Computed properties of CsAgBr2 (R-3m)

This crystal was built from RbKBr2 (R-3m) by replacing K by Ag, then replacing Rb by Cs.

How was it computed?
We optimised the atoms and lattice with plane-wave r2SCAN in our DFT code, keeping the symmetry. We then ran the hybrid HSE06 (our DFT code) on the result. For comparison we relaxed it with PBEsol (our DFT code).

Computing times, on virtual CPUs of a shared AMD EPYC server
Method | k-points | One run
r2SCAN (our DFT code) | 8×8×8 | 53 s on 1 CPU
PBEsol (our DFT code) | 8×8×8 | 31 s on 1 CPU
r2SCAN+D4 (VASP) | 8×8×8 | not given
TM (VASP) | 8×8×8 | not given
HSE06 (our DFT code) | 4×4×4 | 43 s on 1 CPU
HSE12s (VASP) | 4×4×4 | not given
One run is the wall time to compute the 4-atom cell from scratch, at fixed geometry with those k-points, plus any analysis of its bands, orbitals and charges, which differs between methods.

A machine-learned potential finds that this structure, once disturbed, distorts and gains at least 82 meV per atom. The formation energy's elemental references include the Br2 molecule.

Where are the atoms?
The crystal is trigonal, R-3m (No. 166, hexagonal axes), with a = 4.499 Å, c = 23.089 Å. Its sites are Ag 3b (0, 0, 1/2); Br 6c (0, 0, 0.2289); Cs 3a (0, 0, 0). Cs has 6 Br at 3.54 Å; Ag has 6 Br at 2.97 Å.

What does the calculation predict?
Property | r2SCAN | HSE06 | PBEsol
Band gap (eV) | 2.79 | 3.55 | 2.10
Formation energy (eV/atom) | −1.262 | n/a | −1.077
Volume per atom (Å³) | 33.72 | n/a | 31.79
Mean static permittivity | 8.8 | n/a | 9.2
Harmonic-mean electron mass (m_e) | 0.320 | n/a | 0.284
Long-wavelength refractive index | 1.86 | n/a | 2.00

In r2SCAN the gap is indirect; the valence edge is mainly Br p and Ag d. The cohesive energies that follow leave out zero-point motion and spin-orbit coupling. Auxiliary-field quantum Monte Carlo (AFQMC, in our DFT code with VASP) gives a cohesive energy of 2.81 ± 0.10 eV/atom at the r2SCAN geometry, while PBEsol gives 2.73, r2SCAN gives 2.72, Hartree-Fock gives 1.88 and the RPA on Hartree-Fock's orbitals gives 2.59.

What has been measured?
A sample of this composition has been made, with a cell that fits Cmcm (quoted by Gray et al., 2021).

What is known of its stability?
At 0 K, r2SCAN finds no imaginary vibration at the zone centre, though PBEsol finds almost no stiffness against one strain.